Relaxed structures: TaNbSn4

Biaxial strain was applied to TaNbSn4 in the (110) plane. Positive strain is tensile. The atoms and the rest of the lattice relaxed, so that the only stress is the imposed one.

TaNbSn4 (I422), relaxed in HSE12s:
{"group": "I422", "cell": {"a": 6.925, "c": 5.535}, "sites": [["Nb", "2a", 0, 0, 0], ["Sn", "8j", 0.1602, 0.3398, 0.75], ["Ta", "2b", 0, 0, 0.5]]}

TaNbSn4 (I422), +1.5% biaxial strain in the (110) plane, relaxed in r2SCAN:
{"group": "F222", "cell": {"a": 5.638, "b": 9.748, "c": 9.978}, "sites": [["Nb", "4b", 0, 0, 0.5], ["Sn", "8h", 0.25, 0.25, 0.0897], ["Sn", "8i", 0.25, 0.0895, 0.75], ["Ta", "4a", 0, 0, 0]]}

TaNbSn4 (I422), +1.5% biaxial strain in the (110) plane, relaxed in PBEsol:
{"group": "F222", "cell": {"a": 5.598, "b": 9.661, "c": 9.891}, "sites": [["Nb", "4b", 0, 0, 0.5], ["Sn", "8h", 0.25, 0.25, 0.0902], ["Sn", "8i", 0.25, 0.0894, 0.75], ["Ta", "4a", 0, 0, 0]]}

TaNbSn4 (I422), +1.5% biaxial strain in the (110) plane, relaxed in HSE12s:
{"group": "F222", "cell": {"a": 5.618, "b": 9.706, "c": 9.94}, "sites": [["Nb", "4b", 0, 0, 0.5], ["Sn", "8h", 0.25, 0.25, 0.0881], ["Sn", "8i", 0.25, 0.0893, 0.75], ["Ta", "4a", 0, 0, 0]]}

TaNbSn4 (I422), +1.5% biaxial strain in the (110) plane, relaxed in HSE06:
{"group": "F222", "cell": {"a": 5.625, "b": 9.704, "c": 9.94}, "sites": [["Nb", "4b", 0, 0, 0.5], ["Sn", "8h", 0.25, 0.25, 0.0882], ["Sn", "8i", 0.25, 0.0894, 0.75], ["Ta", "4a", 0, 0, 0]]}

TaNbSn4 (I422), +3% biaxial strain in the (110) plane, relaxed in r2SCAN:
{"group": "F222", "cell": {"a": 5.721, "b": 9.662, "c": 10.126}, "sites": [["Nb", "4a", 0, 0, 0], ["Sn", "8h", 0.25, 0.25, 0.5878], ["Sn", "8i", 0.25, 0.0892, 0.25], ["Ta", "4b", 0, 0, 0.5]]}

TaNbSn4 (I422), +3% biaxial strain in the (110) plane, relaxed in PBEsol:
{"group": "F222", "cell": {"a": 5.681, "b": 9.573, "c": 10.037}, "sites": [["Nb", "4b", 0, 0, 0.5], ["Sn", "8h", 0.25, 0.25, 0.0893], ["Sn", "8i", 0.25, 0.0885, 0.75], ["Ta", "4a", 0, 0, 0]]}

TaNbSn4 (I422), +3% biaxial strain in the (110) plane, relaxed in HSE12s:
{"group": "F222", "cell": {"a": 5.701, "b": 9.628, "c": 10.087}, "sites": [["Nb", "4a", 0, 0, 0], ["Sn", "8h", 0.25, 0.25, 0.5844], ["Sn", "8i", 0.25, 0.09, 0.25], ["Ta", "4b", 0, 0, 0.5]]}

TaNbSn4 (I422), +3% biaxial strain in the (110) plane, relaxed in HSE06:
{"group": "F222", "cell": {"a": 5.708, "b": 9.626, "c": 10.087}, "sites": [["Nb", "4b", 0, 0, 0.5], ["Sn", "8h", 0.25, 0.25, 0.084], ["Sn", "8i", 0.25, 0.0902, 0.75], ["Ta", "4a", 0, 0, 0]]}

TaNbSn4 (I422), +4.5% biaxial strain in the (110) plane, relaxed in r2SCAN:
{"group": "F222", "cell": {"a": 5.804, "b": 9.585, "c": 10.273}, "sites": [["Nb", "4b", 0, 0, 0.5], ["Sn", "8h", 0.25, 0.25, 0.0826], ["Sn", "8i", 0.25, 0.0898, 0.75], ["Ta", "4a", 0, 0, 0]]}

TaNbSn4 (I422), +4.5% biaxial strain in the (110) plane, relaxed in PBEsol:
{"group": "F222", "cell": {"a": 5.763, "b": 9.484, "c": 10.183}, "sites": [["Nb", "4b", 0, 0, 0.5], ["Sn", "8h", 0.25, 0.25, 0.0873], ["Sn", "8i", 0.25, 0.0879, 0.75], ["Ta", "4a", 0, 0, 0]]}

TaNbSn4 (I422), +4.5% biaxial strain in the (110) plane, relaxed in HSE12s:
{"group": "F222", "cell": {"a": 5.784, "b": 9.567, "c": 10.234}, "sites": [["Nb", "4a", 0, 0, 0], ["Sn", "8h", 0.25, 0.25, 0.5799], ["Sn", "8i", 0.25, 0.0907, 0.25], ["Ta", "4b", 0, 0, 0.5]]}

TaNbSn4 (I422), +4.5% biaxial strain in the (110) plane, relaxed in HSE06:
{"group": "F222", "cell": {"a": 5.791, "b": 9.564, "c": 10.234}, "sites": [["Nb", "4a", 0, 0, 0], ["Sn", "8h", 0.25, 0.25, 0.5795], ["Sn", "8i", 0.25, 0.0909, 0.25], ["Ta", "4b", 0, 0, 0.5]]}

TaNbSn4 (I422), +4.5% biaxial strain in the (110) plane, other dimensions held, relaxed in r2SCAN:
{"group": "F222", "cell": {"a": 5.804, "b": 9.831, "c": 10.273}, "sites": [["Nb", "4b", 0, 0, 0.5], ["Sn", "8h", 0.25, 0.25, 0.0798], ["Sn", "8i", 0.25, 0.0906, 0.75], ["Ta", "4a", 0, 0, 0]]}

TaNbSn4 (I422), +4.5% biaxial strain in the (110) plane, other dimensions held, relaxed in PBEsol:
{"group": "F222", "cell": {"a": 5.763, "b": 9.745, "c": 10.183}, "sites": [["Nb", "4b", 0, 0, 0.5], ["Sn", "8h", 0.25, 0.25, 0.0838], ["Sn", "8i", 0.25, 0.0888, 0.75], ["Ta", "4a", 0, 0, 0]]}

TaNbSn4 (I422), +4.5% biaxial strain in the (110) plane, other dimensions held, relaxed in HSE12s:
{"group": "F222", "cell": {"a": 5.784, "b": 9.793, "c": 10.234}, "sites": [["Nb", "4a", 0, 0, 0], ["Sn", "8h", 0.25, 0.25, 0.578], ["Sn", "8i", 0.25, 0.0912, 0.25], ["Ta", "4b", 0, 0, 0.5]]}

TaNbSn4 (I422), +4.5% biaxial strain in the (110) plane, other dimensions held, relaxed in HSE06:
{"group": "F222", "cell": {"a": 5.791, "b": 9.793, "c": 10.234}, "sites": [["Nb", "4a", 0, 0, 0], ["Sn", "8h", 0.25, 0.25, 0.5777], ["Sn", "8i", 0.25, 0.0914, 0.25], ["Ta", "4b", 0, 0, 0.5]]}
